Relaxed structures: Y2Hf3Zn2

In Y2Hf3Zn2, one Zn atom in 8 (next to 4 Hf, 4 Y and 3 Zn) was replaced by Ga or Hg. All runs used one cell of 28 atoms, in which the atoms and the lattice relaxed.

Y2Hf3Zn2 (R3m), relaxed in r2SCAN:
{"group": "R3m", "cell": {"a": 4.958, "c": 22.071}, "sites": [["Hf", "3a", 0, 0, 0.1543], ["Hf", "3a", 0, 0, 0.4225], ["Hf", "3a", 0, 0, 0.8242], ["Y", "3a", 0, 0, 0.0004], ["Y", "3a", 0, 0, 0.5657], ["Zn", "3a", 0, 0, 0.2885], ["Zn", "3a", 0, 0, 0.7011]]}

Y2Hf3Zn2 (R3m), relaxed in PBEsol:
{"group": "R3m", "cell": {"a": 4.904, "c": 21.808}, "sites": [["Hf", "3a", 0, 0, 0.1539], ["Hf", "3a", 0, 0, 0.4222], ["Hf", "3a", 0, 0, 0.825], ["Y", "3a", 0, 0, 0.0004], ["Y", "3a", 0, 0, 0.5658], ["Zn", "3a", 0, 0, 0.2884], ["Zn", "3a", 0, 0, 0.701]]}

Y2Hf3Zn2 (R3m), relaxed in HSE06:
{"group": "R3m", "cell": {"a": 4.988, "c": 22.198}, "sites": [["Hf", "3a", 0, 0, 0.1756], ["Hf", "3a", 0, 0, 0.5768], ["Hf", "3a", 0, 0, 0.8458], ["Y", "3a", 0, 0, 0.435], ["Y", "3a", 0, 0, 0.9996], ["Zn", "3a", 0, 0, 0.2994], ["Zn", "3a", 0, 0, 0.7111]]}

Y2Hf3Zn2 (R3m), relaxed in HISS:
{"group": "R3m", "cell": {"a": 4.999, "c": 22.123}, "sites": [["Hf", "3a", 0, 0, 0.1542], ["Hf", "3a", 0, 0, 0.4231], ["Hf", "3a", 0, 0, 0.8251], ["Y", "3a", 0, 0, 0.5652], ["Y", "3a", 0, 0, 0.9995], ["Zn", "3a", 0, 0, 0.2877], ["Zn", "3a", 0, 0, 0.7017]]}

Ga substituting for Zn (next to 4 Hf, 4 Y and 3 Zn) in Y2Hf3Zn2 (R3m), 1 in 8, relaxed in r2SCAN:
{"group": "R3m", "cell": {"a": 9.935, "c": 22.013}, "sites": [["Ga", "3a", 0, 0, 0.7977], ["Hf", "3a", 0, 0, 0.0776], ["Hf", "3a", 0, 0, 0.3451], ["Hf", "3a", 0, 0, 0.6744], ["Hf", "9b", 0.0002, 0.5001, 0.6752], ["Hf", "9b", 0.0026, 0.5013, 0.0775], ["Hf", "9b", 0.1668, 0.3335, 0.6791], ["Y", "3a", 0, 0, 0.4997], ["Y", "3a", 0, 0, 0.9339], ["Y", "9b", 0.0007, 0.5003, 0.9342], ["Y", "9b", 0.1668, 0.3336, 0.8337], ["Zn", "3a", 0, 0, 0.2115], ["Zn", "9b", 0.0013, 0.5007, 0.7984], ["Zn", "9b", 0.0042, 0.5021, 0.2132]]}

Ga substituting for Zn (next to 4 Hf, 4 Y and 3 Zn) in Y2Hf3Zn2 (R3m), 1 in 8, relaxed in PBEsol:
{"group": "R3m", "cell": {"a": 9.823, "c": 21.754}, "sites": [["Ga", "3a", 0, 0, 0.7978], ["Hf", "3a", 0, 0, 0.0779], ["Hf", "3a", 0, 0, 0.3456], ["Hf", "3a", 0, 0, 0.6737], ["Hf", "9b", 0, 0.5, 0.3462], ["Hf", "9b", 0.0001, 0.5, 0.6744], ["Hf", "9b", 0.0027, 0.5013, 0.078], ["Y", "3a", 0, 0, 0.4997], ["Y", "3a", 0, 0, 0.9338], ["Y", "9b", 0.0006, 0.5003, 0.934], ["Y", "9b", 0.1668, 0.3336, 0.8336], ["Zn", "3a", 0, 0, 0.2115], ["Zn", "9b", 0.0013, 0.5006, 0.7986], ["Zn", "9b", 0.0036, 0.5018, 0.2131]]}

Ga substituting for Zn (next to 4 Hf, 4 Y and 3 Zn) in Y2Hf3Zn2 (R3m), 1 in 8, relaxed in HSE06:
{"group": "R3m", "cell": {"a": 9.994, "c": 22.132}, "sites": [["Ga", "3a", 0, 0, 0.2981], ["Hf", "3a", 0, 0, 0.1743], ["Hf", "3a", 0, 0, 0.577], ["Hf", "3a", 0, 0, 0.8451], ["Hf", "9b", 0.0002, 0.5001, 0.1749], ["Hf", "9b", 0.0028, 0.5014, 0.5769], ["Hf", "9b", 0.1669, 0.3337, 0.179], ["Y", "3a", 0, 0, 0.4344], ["Y", "3a", 0, 0, 0.9999], ["Y", "9b", 0.0003, 0.5001, 0.0003], ["Y", "9b", 0.0006, 0.5003, 0.4349], ["Zn", "3a", 0, 0, 0.711], ["Zn", "9b", 0.0016, 0.5008, 0.2989], ["Zn", "9b", 0.0048, 0.5024, 0.713]]}

Ga substituting for Zn (next to 4 Hf, 4 Y and 3 Zn) in Y2Hf3Zn2 (R3m), 1 in 8, relaxed in HISS:
{"group": "R3m", "cell": {"a": 10.016, "c": 22.057}, "sites": [["Ga", "3a", 0, 0, 0.7965], ["Hf", "3a", 0, 0, 0.0771], ["Hf", "3a", 0, 0, 0.3451], ["Hf", "3a", 0, 0, 0.6732], ["Hf", "9b", 0.0003, 0.5001, 0.674], ["Hf", "9b", 0.0033, 0.5017, 0.0768], ["Hf", "9b", 0.1669, 0.3337, 0.6792], ["Y", "3a", 0, 0, 0.5012], ["Y", "3a", 0, 0, 0.9341], ["Y", "9b", 0.0008, 0.5004, 0.9346], ["Y", "9b", 0.0008, 0.5004, 0.5013], ["Zn", "3a", 0, 0, 0.2125], ["Zn", "9b", 0.0017, 0.5008, 0.7975], ["Zn", "9b", 0.0049, 0.5025, 0.2146]]}

Hg substituting for Zn (next to 4 Hf, 4 Y and 3 Zn) in Y2Hf3Zn2 (R3m), 1 in 8, relaxed in r2SCAN:
{"group": "R3m", "cell": {"a": 9.957, "c": 22.127}, "sites": [["Hf", "3a", 0, 0, 0.0776], ["Hf", "3a", 0, 0, 0.3446], ["Hf", "3a", 0, 0, 0.6715], ["Hf", "9b", 0, 0.5, 0.3456], ["Hf", "9b", 0.0005, 0.5003, 0.6756], ["Hf", "9b", 0.0056, 0.5028, 0.0764], ["Hg", "3a", 0, 0, 0.799], ["Y", "3a", 0, 0, 0.5], ["Y", "3a", 0, 0, 0.9357], ["Y", "9b", 0.0021, 0.501, 0.9343], ["Y", "9b", 0.1697, 0.3394, 0.8344], ["Zn", "3a", 0, 0, 0.2112], ["Zn", "9b", 0.0007, 0.5004, 0.7985], ["Zn", "9b", 0.0055, 0.5028, 0.2131]]}

Hg substituting for Zn (next to 4 Hf, 4 Y and 3 Zn) in Y2Hf3Zn2 (R3m), 1 in 8, relaxed in PBEsol:
{"group": "R3m", "cell": {"a": 9.847, "c": 21.875}, "sites": [["Hf", "3a", 0, 0, 0.078], ["Hf", "3a", 0, 0, 0.3451], ["Hf", "3a", 0, 0, 0.6706], ["Hf", "9b", 0.0002, 0.5001, 0.3459], ["Hf", "9b", 0.0005, 0.5002, 0.675], ["Hf", "9b", 0.0052, 0.5026, 0.0769], ["Hg", "3a", 0, 0, 0.7993], ["Y", "3a", 0, 0, 0.4997], ["Y", "3a", 0, 0, 0.9359], ["Y", "9b", 0.0018, 0.5009, 0.9342], ["Y", "9b", 0.1698, 0.3396, 0.8343], ["Zn", "3a", 0, 0, 0.2114], ["Zn", "9b", 0.0003, 0.5002, 0.7989], ["Zn", "9b", 0.0046, 0.5023, 0.2126]]}

Hg substituting for Zn (next to 4 Hf, 4 Y and 3 Zn) in Y2Hf3Zn2 (R3m), 1 in 8, relaxed in HSE06:
{"group": "R3m", "cell": {"a": 10.018, "c": 22.238}, "sites": [["Hf", "3a", 0, 0, 0.077], ["Hf", "3a", 0, 0, 0.3445], ["Hf", "3a", 0, 0, 0.6711], ["Hf", "9b", 0.0005, 0.5003, 0.6751], ["Hf", "9b", 0.0065, 0.5033, 0.0758], ["Hf", "9b", 0.1667, 0.3335, 0.679], ["Hg", "3a", 0, 0, 0.7985], ["Y", "3a", 0, 0, 0.5006], ["Y", "3a", 0, 0, 0.936], ["Y", "9b", 0.0025, 0.5012, 0.935], ["Y", "9b", 0.1693, 0.3386, 0.8347], ["Zn", "3a", 0, 0, 0.2105], ["Zn", "9b", 0.0017, 0.5008, 0.7989], ["Zn", "9b", 0.0064, 0.5032, 0.2134]]}

Hg substituting for Zn (next to 4 Hf, 4 Y and 3 Zn) in Y2Hf3Zn2 (R3m), 1 in 8, relaxed in HISS:
{"group": "R3m", "cell": {"a": 10.041, "c": 22.151}, "sites": [["Hf", "3a", 0, 0, 0.0771], ["Hf", "3a", 0, 0, 0.3441], ["Hf", "3a", 0, 0, 0.6697], ["Hf", "9b", 0.0003, 0.5002, 0.674], ["Hf", "9b", 0.0073, 0.5036, 0.0758], ["Hf", "9b", 0.1668, 0.3337, 0.6792], ["Hg", "3a", 0, 0, 0.7962], ["Y", "3a", 0, 0, 0.5014], ["Y", "3a", 0, 0, 0.9356], ["Y", "9b", 0.0024, 0.5012, 0.9347], ["Y", "9b", 0.169, 0.338, 0.8359], ["Zn", "3a", 0, 0, 0.2114], ["Zn", "9b", 0.0034, 0.5017, 0.7974], ["Zn", "9b", 0.0076, 0.5038, 0.2156]]}
